Relaxed structures: AgInSTe

Films of AgInSTe with (11-20) faces were cut to different thicknesses. Each has the bulk's composition, and bare surfaces. The in-plane lattice was held at the bulk's, and all atoms relaxed.

The (11-20) surface of AgInSTe (R3m), 4.0 Å film, relaxed in PBEsol (VASP):
8
Lattice="7.0236 -0.0006 0 -2.2334 6.487 0 0 0 14.9804" pbc="T T F"
Te 5.199 3.41 5.57
S 1.974 6.263 6.05
Ag 0.106 4.927 6.31
In 3.58 4.86 7.296
In 4.697 1.616 7.684
Ag 1.223 1.683 8.671
S 3.09 3.019 8.931
Te 6.316 0.167 9.41

The (11-20) surface of AgInSTe (R3m), 5.9 Å film, relaxed in PBEsol (VASP):
12
Lattice="7.0236 -0.0006 0 -2.2334 6.487 0 0 0 16.9607" pbc="T T F"
Te -0.812 3.267 6.543
In 3.248 4.812 6.512
S 3.352 0.047 6.729
Ag 1.373 1.606 6.71
In 4.594 1.624 8.48
S 2.545 3.184 8.48
Ag 0.201 4.962 8.48
Te 4.686 6.442 8.48
S 3.352 0.047 10.232
Ag 1.373 1.606 10.25
Te -0.812 3.267 10.418
In 3.248 4.812 10.449
